Computed properties of Mn3SiTe4 (I-42m)

This crystal was built from Cu3SiTe4 (I-42m) by replacing Cu by Mn.

The geometry is from PBEsol (VASP, 500 eV cutoff) under symmetry constraints. Single-point runs followed with the hybrid HSE06 (VASP) and r2SCAN (GPAW). Values from the machine-learned potential PET-OMat-S follow a separate relaxation.

Computing times, on virtual CPUs of a shared Intel Xeon server
Method | k-points | One run
PBEsol (VASP) | 8×8×8 | not given
r2SCAN (GPAW) | 8×8×8 | 13 min on 8 CPUs
HSE06 (VASP) | 6×6×6 | not given
PET-OMat-S | n/a | under 1 s on 1 CPU
PBEsol+DMFT (w2dynamics) | 6×6×6 | not given
One run is the wall time to compute the 8-atom cell from scratch, at fixed geometry with those k-points, plus any analysis of its bands, orbitals and charges, which differs between methods. HSE06 (VASP) takes its exact exchange from every second k-point along each axis. DMFT's k-points and times are for primitive cells, which can have fewer atoms, and one run covers its bands and all the iterations of its loop.

The formation energy's elemental references include antiferromagnetic fcc Mn. HSE06 tends to make a metal's bands too wide and its moments too large, so a GGA is often nearer to measurement. The density of states is a broadened average over interpolated bands, and can be 20% or more from the value at the Fermi level itself. Bulk Mn3SiTe4 was computed with parallel spins. At its relaxed geometry under PBEsol, the lower of two antiparallel starts ends about 60 meV per magnetic atom lower, so the moment, gap and stability given are not the ground state's.

data_Mn3SiTe4
_symmetry_space_group_name_H-M 'I-42m'
_symmetry_Int_Tables_number 121
_cell_length_a 6.139
_cell_length_b 6.139
_cell_length_c 12.155
_cell_angle_alpha 90
_cell_angle_beta 90
_cell_angle_gamma 90
loop_
_atom_site_label
_atom_site_fract_x
_atom_site_fract_y
_atom_site_fract_z
Si1 0 0 0.5
Mn1 0 0 0
Mn2 0 0.5 0.25
Te1 0.2464 0.2464 0.3756

At 0 K, PET-OMat-S finds no imaginary vibration in a supercell of 64 atoms. In PBEsol it is unstable against its elements.

Property | Method and value
Formation energy (eV/atom) | PBEsol gives 0.187, PET-OMat-S gives 0.051
Spin moment per atom (μB) | PBEsol gives 1.63, HSE06 gives 1.79, r2SCAN gives 1.65
Volume per atom (Å³) | PBEsol gives 28.63, PET-OMat-S gives 31.80
Bulk modulus (GPa) | PET-OMat-S gives 32
Density of states at E_F (states/eV per atom) | PBEsol gives 0.72, HSE06 gives 0.33, r2SCAN gives 0.62

It has no band gap in PBEsol, and the states at the Fermi level are mainly Mn d. It has none in HSE06 either. Dynamical mean-field theory (PBEsol+DMFT in w2dynamics; U = 6 eV and J = 0.76 eV on Mn d; a static U of 2 eV on Te p) describes the paramagnet at 600 K. Such results depend on U and J, and some true Mott insulators stay metals. The paramagnet is a metal whose carriers scatter strongly off the large moments of Mn, so no mass enhancement is given. It has unscreened d moments of up to 4.0 μB.